Relaxed structures: InGaCl6

In InGaCl6, every In atom was replaced by Sc, Sb, Lu or Tl. Each began in the structure of InGaCl6, and the atoms and the lattice relaxed within its symmetry.

InGaCl6 (C2), relaxed in LDA (GPAW):
{"group": "C2", "cell": {"a": 6.137, "b": 10.619, "c": 6.024, "beta": 109.28}, "sites": [["Cl", "4c", 0.2269, 0.8249, 0.2461], ["Cl", "4c", 0.234, 0.6633, 0.7593], ["Cl", "4c", 0.2406, 0.5129, 0.2437], ["Ga", "2a", 0, 0.6669, 0], ["In", "2a", 0, 0.9997, 0]]}

ScGaCl6 (C2), relaxed in rev-vdW-DF2 (VASP):
{"group": "C2", "cell": {"a": 6.205, "b": 10.74, "c": 6.196, "beta": 109.18}, "sites": [["Cl", "4c", 0.2227, 0.8273, 0.2403], ["Cl", "4c", 0.2368, 0.6603, 0.7653], ["Cl", "4c", 0.2448, 0.5133, 0.2371], ["Ga", "2a", 0, 0.6671, 0], ["Sc", "2a", 0, 0.9997, 0]]}

ScGaCl6 (C2), relaxed in r2SCAN+D3(BJ) (VASP):
{"group": "C2", "cell": {"a": 6.2, "b": 10.729, "c": 6.204, "beta": 109.15}, "sites": [["Cl", "4c", 0.2208, 0.8263, 0.2381], ["Cl", "4c", 0.2352, 0.6601, 0.7672], ["Cl", "4c", 0.2436, 0.5145, 0.2353], ["Ga", "2a", 0, 0.667, 0], ["Sc", "2a", 0, 0.9997, 0]]}

SbGaCl6 (C2), relaxed in rev-vdW-DF2 (VASP):
{"group": "C2", "cell": {"a": 6.438, "b": 11.207, "c": 6.204, "beta": 110.08}, "sites": [["Cl", "4c", 0.224, 0.6683, 0.764], ["Cl", "4c", 0.2292, 0.5166, 0.2441], ["Cl", "4c", 0.2294, 0.8163, 0.2472], ["Ga", "2a", 0, 0.6673, 0], ["Sb", "2a", 0, 0.9989, 0]]}

SbGaCl6 (C2), relaxed in r2SCAN+D3(BJ) (VASP):
{"group": "C2", "cell": {"a": 6.422, "b": 11.185, "c": 6.213, "beta": 110.0}, "sites": [["Cl", "4c", 0.2237, 0.6668, 0.7661], ["Cl", "4c", 0.2259, 0.8161, 0.2441], ["Cl", "4c", 0.2293, 0.5181, 0.2411], ["Ga", "2a", 0, 0.6675, 0], ["Sb", "2a", 0, 0.9991, 0]]}

LuGaCl6 (C2), relaxed in rev-vdW-DF2 (VASP):
{"group": "C2", "cell": {"a": 6.351, "b": 11.01, "c": 6.222, "beta": 109.65}, "sites": [["Cl", "4c", 0.2249, 0.8218, 0.2435], ["Cl", "4c", 0.2288, 0.6639, 0.765], ["Cl", "4c", 0.2373, 0.5154, 0.2402], ["Ga", "2a", 0, 0.6672, 0], ["Lu", "2a", 0, 0.9991, 0]]}

LuGaCl6 (C2), relaxed in r2SCAN+D3(BJ) (VASP):
{"group": "C2", "cell": {"a": 6.348, "b": 10.988, "c": 6.224, "beta": 109.69}, "sites": [["Cl", "4c", 0.2229, 0.821, 0.2412], ["Cl", "4c", 0.227, 0.6637, 0.7666], ["Cl", "4c", 0.2365, 0.5165, 0.2384], ["Ga", "2a", 0, 0.6669, 0], ["Lu", "2a", 0, 0.9994, 0]]}

TlGaCl6 (C2), relaxed in rev-vdW-DF2 (VASP):
{"group": "C2", "cell": {"a": 6.36, "b": 11.01, "c": 6.215, "beta": 109.66}, "sites": [["Cl", "4c", 0.2271, 0.6665, 0.763], ["Cl", "4c", 0.2275, 0.8197, 0.2457], ["Cl", "4c", 0.2329, 0.5153, 0.2435], ["Ga", "2a", 0, 0.6664, 0], ["Tl", "2a", 0, 0.9992, 0]]}

TlGaCl6 (C2), relaxed in r2SCAN+D3(BJ) (VASP):
{"group": "C2", "cell": {"a": 6.336, "b": 10.958, "c": 6.225, "beta": 109.54}, "sites": [["Cl", "4c", 0.2243, 0.82, 0.2424], ["Cl", "4c", 0.2272, 0.6652, 0.7653], ["Cl", "4c", 0.2334, 0.5163, 0.2404], ["Ga", "2a", 0, 0.6663, 0], ["Tl", "2a", 0, 0.9994, 0]]}

TlGaCl6 (C2), relaxed in LDA (GPAW):
{"group": "C2", "cell": {"a": 6.238, "b": 10.786, "c": 6.024, "beta": 109.69}, "sites": [["Cl", "4c", 0.2277, 0.6662, 0.758], ["Cl", "4c", 0.2281, 0.8204, 0.2501], ["Cl", "4c", 0.2346, 0.5147, 0.2475], ["Ga", "2a", 0, 0.6665, 0], ["Tl", "2a", 0, 0.9995, 0]]}

LuGaCl6 (C2), held on the lattice of InGaCl6, relaxed in HSE06+D3 (VASP):
{"group": "C2", "cell": {"a": 6.267, "b": 10.851, "c": 6.407, "beta": 108.62}, "sites": [["Cl", "4c", 0.2234, 0.8205, 0.2342], ["Cl", "4c", 0.2299, 0.6649, 0.7711], ["Cl", "4c", 0.2317, 0.5155, 0.2322], ["Ga", "2a", 0, 0.6671, 0], ["Lu", "2a", 0, 0.9996, 0]]}

LuGaCl6 (C2), held on the lattice of InGaCl6, relaxed in rev-vdW-DF2 (VASP):
{"group": "C2", "cell": {"a": 6.252, "b": 10.827, "c": 6.204, "beta": 109.22}, "sites": [["Cl", "4c", 0.2306, 0.8218, 0.2449], ["Cl", "4c", 0.2312, 0.6666, 0.7628], ["Cl", "4c", 0.2347, 0.5128, 0.242], ["Ga", "2a", 0, 0.6671, 0], ["Lu", "2a", 0, 0.9992, 0]]}

LuGaCl6 (C2), held on the lattice of InGaCl6, relaxed in r2SCAN+D3(BJ) (VASP):
{"group": "C2", "cell": {"a": 6.23, "b": 10.784, "c": 6.218, "beta": 109.13}, "sites": [["Cl", "4c", 0.2293, 0.821, 0.2425], ["Cl", "4c", 0.2301, 0.6666, 0.7646], ["Cl", "4c", 0.2333, 0.5135, 0.24], ["Ga", "2a", 0, 0.667, 0], ["Lu", "2a", 0, 0.9994, 0]]}
